LiInC (F-43m)

This crystal was derived from LiAlC (F-43m) by replacing Al by In.

Method
r2SCAN: meta-GGA DFT (VASP), gave the structure
HSE06: hybrid DFT (VASP), at the r2SCAN geometry

Computing times, on virtual CPUs of a shared Intel Xeon server
Method | k-points | One run
r2SCAN (VASP) | 10×10×10 | not given
TM (VASP) | 10×10×10 | not given
MS2 (GPAW) | 10×10×10 | 53 s on 2 CPUs
HSE06 (VASP) | 6×6×6 | not given
RPA@r2SCAN (VASP) | n/a | not given
One run is the wall time to compute the 3-atom cell from scratch, at fixed geometry with those k-points, plus any analysis of its bands, orbitals and charges, which differs between methods. The RPA's time for a cell covers about twenty starts of its program, on the primitive cell and several k-meshes, which count as one run.

The formation energy's elemental references include diamond-cubic C. A mobility here is the drift mobility that phonons alone allow, with no impurities, defects or alloy disorder; a Hall mobility can be 0.6 to 2 times that. It is from the Boltzmann equation at the r2SCAN geometry, with bands fitted to a separate HSE06 run and spin–orbit coupling added. The phonons and couplings are PBEsol's, as the program for them takes no meta-GGA. The phonons are adjusted to match the speeds of sound and zone-centre vibrations of r2SCAN (VASP), and PBEsol's permittivity is lowered by a rule tuned to measured ones. In tests with r2SCAN the mobility was 0.7 to 1.2 times the highest measured one for the purest crystals (Si, Ge, GaAs and InP). Across 33 crystals this ratio was typically 1.3, as it was with PBEsol, and between 0.8 and 5 in four cases out of five. A change of under about 10% can be numerical.

Structure
The crystal is cubic (F-43m). Its primitive cell in POSCAR format:
LiInC
1.0
0 2.6877 2.6877
2.6877 0 2.6877
2.6877 2.6877 0
Li C In
1 1 1
Direct
0 0 0
0.75 0.75 0.75
0.5 0.5 0.5

Properties
Method | Band gap (eV) | Formation energy (eV/atom) | Volume per atom (Å³) | Electron mobility at 300 K (mean over directions), in cm²/(V s)
r2SCAN | 0.35 | 0.285 | 12.94 | 6263
HSE06 | 0.82 | n/a | n/a | n/a

In r2SCAN the gap is direct; the valence edge is mainly C p; the conduction edge is mainly C s and In s. MS2 in the program GPAW disagrees on the band gap, giving 0.06 eV. All-electron PBEsol in the program FLEUR disagrees on the band gap, giving 0.09 eV.

Stability
At 0 K, r2SCAN finds no imaginary vibration at the zone centre. In r2SCAN it is unstable against its elements. The RPA's numerical error is about 5 meV per atom in a crystal with a clear gap and 15 in one without, or at times three times that, so it doesn't resolve smaller differences. In RPA@r2SCAN (VASP), at the r2SCAN geometry, this crystal's formation energy from the elements is 0.302 eV/atom.